Relaxed structures: Ni3Si4

Films of Ni3Si4 with (11-20) faces were cut to different thicknesses. Each has the bulk's composition, and bare surfaces. The in-plane lattice was held at the bulk's, and all atoms relaxed.

Ni3Si4 (R-3m), relaxed in r2SCAN:
{"group": "R-3m", "cell": {"a": 3.616, "c": 23.679}, "sites": [["Ni", "3a", 0, 0, 0], ["Ni", "6c", 0, 0, 0.0994], ["Si", "6c", 0, 0, 0.1969], ["Si", "6c", 0, 0, 0.3833]]}

Ni3Si4 (R-3m), relaxed in PBEsol:
{"group": "R-3m", "cell": {"a": 3.607, "c": 23.668}, "sites": [["Ni", "3a", 0, 0, 0], ["Ni", "6c", 0, 0, 0.0992], ["Si", "6c", 0, 0, 0.1971], ["Si", "6c", 0, 0, 0.3824]]}

The (11-20) surface of Ni3Si4 (R-3m), 3.6 Å film, relaxed in r2SCAN:
14
Lattice="8.1651 -0.0036 0 -1.5984 6.0551 0 0 0 14.8036" pbc="T T F"
Ni 4.631 2.597 6.308
Ni 1.935 3.454 6.308
Si 2.779 1.329 6.375
Si 3.787 4.722 6.375
Si 6.22 0.933 6.731
Si 0.347 5.119 6.731
Ni -0.799 3.028 7.144
Ni 0 0 7.66
Si 1.146 2.091 8.073
Si 5.42 3.96 8.073
Si 4.586 1.695 8.428
Si 1.98 4.357 8.428
Ni 2.734 0.427 8.495
Ni 3.832 5.625 8.495

The (11-20) surface of Ni3Si4 (R-3m), 3.6 Å film, relaxed in PBEsol:
14
Lattice="8.1597 0 0 -1.5947 6.041 0 0 0 14.8036" pbc="T T F"
Ni 4.639 2.612 6.312
Ni 1.926 3.429 6.312
Si 2.807 1.316 6.368
Si 3.758 4.725 6.368
Si 6.22 0.952 6.736
Si 0.345 5.089 6.736
Ni -0.797 3.021 7.16
Ni 0 0 7.644
Si 1.142 2.068 8.067
Si 5.423 3.973 8.067
Si 4.555 1.704 8.435
Si 2.01 4.337 8.435
Ni 2.724 0.409 8.492
Ni 3.841 5.632 8.492

The (11-20) surface of Ni3Si4 (R-3m), 5.4 Å film, relaxed in r2SCAN:
21
Lattice="8.1651 -0.0036 0 -1.5984 6.0551 0 0 0 16.6073" pbc="T T F"
Si 2.851 1.826 6.407
Si 3.715 4.225 6.407
Ni 5.044 2.41 6.512
Ni 1.522 3.642 6.512
Si 6.666 0.854 6.751
Si -0.099 5.197 6.751
Ni -0.799 3.028 6.946
Ni 0 0 8.304
Ni 2.321 0.574 8.304
Si 4.454 1.233 8.304
Si 0.892 2.334 8.304
Si 5.674 3.717 8.304
Si 2.113 4.819 8.304
Ni 4.246 5.478 8.304
Ni -0.799 3.028 9.662
Si 6.666 0.854 9.857
Si -0.099 5.197 9.857
Ni 5.044 2.41 10.096
Ni 1.522 3.642 10.096
Si 2.851 1.826 10.2
Si 3.715 4.225 10.2

The (11-20) surface of Ni3Si4 (R-3m), 5.4 Å film, relaxed in PBEsol:
21
Lattice="8.1597 0 0 -1.5947 6.041 0 0 0 16.6073" pbc="T T F"
Si 2.85 1.814 6.405
Si 3.715 4.227 6.405
Ni 5.046 2.412 6.508
Ni 1.519 3.629 6.508
Si 6.674 0.856 6.748
Si -0.109 5.185 6.748
Ni -0.797 3.021 6.934
Ni 0 0 8.304
Ni 2.32 0.569 8.304
Si 4.454 1.241 8.304
Si 0.876 2.321 8.304
Si 5.689 3.72 8.304
Si 2.111 4.8 8.304
Ni 4.245 5.472 8.304
Ni -0.797 3.021 9.673
Si 6.674 0.856 9.859
Si -0.109 5.185 9.859
Ni 5.046 2.412 10.099
Ni 1.519 3.629 10.099
Si 2.85 1.814 10.202
Si 3.715 4.227 10.202

The (11-20) surface of Ni3Si4 (R-3m), 7.2 Å film, relaxed in r2SCAN:
28
Lattice="8.1651 -0.0036 0 -1.5984 6.0551 0 0 0 18.4109" pbc="T T F"
Si 2.829 1.801 6.4
Si 3.738 4.251 6.4
Ni 5.045 2.405 6.499
Ni 1.522 3.646 6.499
Ni -0.799 3.028 6.744
Si 6.684 0.824 6.754
Si -0.118 5.227 6.754
Si 4.459 1.207 8.248
Si 0.749 2.304 8.228
Si 5.818 3.747 8.228
Si 2.107 4.844 8.248
Ni 0 0 8.368
Ni 2.293 0.572 8.36
Ni 4.273 5.48 8.36
Ni -0.799 3.028 10.043
Ni 5.073 2.452 10.051
Ni 1.494 3.6 10.051
Si 6.617 0.72 10.182
Si 2.907 1.817 10.163
Si 3.66 4.235 10.163
Si -0.051 5.332 10.182
Ni 0 0 11.667
Si 0.681 2.2 11.657
Si 5.885 3.852 11.657
Ni 2.321 0.619 11.912
Ni 4.246 5.433 11.912
Si 4.537 1.223 12.011
Si 2.029 4.828 12.011

The (11-20) surface of Ni3Si4 (R-3m), 7.2 Å film, relaxed in PBEsol:
28
Lattice="8.1597 0 0 -1.5947 6.041 0 0 0 18.4109" pbc="T T F"
Si 2.829 1.797 6.405
Si 3.736 4.244 6.405
Ni 5.05 2.405 6.501
Ni 1.515 3.636 6.501
Ni -0.797 3.021 6.722
Si 6.709 0.828 6.759
Si -0.144 5.213 6.759
Si 0.722 2.298 8.236
Si 5.843 3.743 8.236
Si 4.462 1.212 8.252
Si 2.103 4.829 8.252
Ni 0 0 8.394
Ni 2.289 0.572 8.357
Ni 4.276 5.469 8.357
Ni -0.797 3.021 10.017
Ni 5.074 2.448 10.054
Ni 1.491 3.593 10.054
Si 6.64 0.723 10.175
Si 2.9 1.809 10.159
Si 3.665 4.232 10.159
Si -0.075 5.318 10.175
Ni 0 0 11.689
Si 0.653 2.193 11.652
Si 5.912 3.848 11.652
Ni 2.312 0.616 11.91
Ni 4.252 5.425 11.91
Si 4.533 1.223 12.006
Si 2.031 4.818 12.006

The (11-20) surface of Ni3Si4 (R-3m), 9.0 Å film, relaxed in r2SCAN:
35
Lattice="8.1651 -0.0036 0 -1.5984 6.0551 0 0 0 20.2145" pbc="T T F"
Si 2.749 1.647 6.461
Ni 4.965 2.428 6.504
Ni 1.602 3.623 6.504
Si 3.818 4.405 6.461
Si 6.481 0.726 6.649
Si 0.086 5.326 6.649
Ni -0.799 3.028 6.784
Ni 0 0 8.143
Si 4.444 1.218 8.259
Si 0.75 2.313 8.266
Si 5.816 3.738 8.266
Si 2.122 4.833 8.259
Ni 2.277 0.516 8.521
Ni 4.289 5.536 8.521
Si 7.055 0.769 10.107
Si 2.875 1.903 10.107
Ni 5.095 2.393 10.107
Ni -0.799 3.028 10.107
Ni 1.472 3.658 10.107
Si 3.691 4.148 10.107
Si -0.488 5.283 10.107
Ni 2.277 0.516 11.694
Ni 4.289 5.536 11.694
Si 0.75 2.313 11.949
Si 5.816 3.738 11.949
Si 4.444 1.218 11.956
Si 2.122 4.833 11.956
Ni 0 0 12.072
Ni -0.799 3.028 13.431
Si 6.481 0.726 13.566
Si 0.086 5.326 13.566
Ni 4.965 2.428 13.71
Ni 1.602 3.623 13.71
Si 2.749 1.647 13.754
Si 3.818 4.405 13.754

The (11-20) surface of Ni3Si4 (R-3m), 9.0 Å film, relaxed in PBEsol:
35
Lattice="8.1597 0 0 -1.5947 6.041 0 0 0 20.2145" pbc="T T F"
Si 2.776 1.689 6.458
Ni 4.993 2.425 6.51
Ni 1.572 3.616 6.51
Si 3.789 4.352 6.458
Si 6.53 0.751 6.665
Si 0.035 5.29 6.665
Ni -0.797 3.021 6.76
Ni 0 0 8.16
Si 4.452 1.217 8.265
Si 0.713 2.306 8.277
Si 5.852 3.735 8.277
Si 2.112 4.824 8.265
Ni 2.273 0.53 8.495
Ni 4.292 5.511 8.495
Si 7.013 0.766 10.107
Si 2.872 1.892 10.107
Ni 5.099 2.395 10.107
Ni -0.797 3.021 10.107
Ni 1.466 3.646 10.107
Si 3.693 4.149 10.107
Si -0.448 5.275 10.107
Ni 2.273 0.53 11.72
Ni 4.292 5.511 11.72
Si 4.452 1.217 11.95
Si 0.713 2.306 11.938
Si 5.852 3.735 11.938
Si 2.112 4.824 11.95
Ni 0 0 12.054
Si 6.53 0.751 13.549
Ni -0.797 3.021 13.454
Si 0.035 5.29 13.549
Ni 4.993 2.425 13.705
Ni 1.572 3.616 13.705
Si 2.776 1.689 13.757
Si 3.789 4.352 13.757
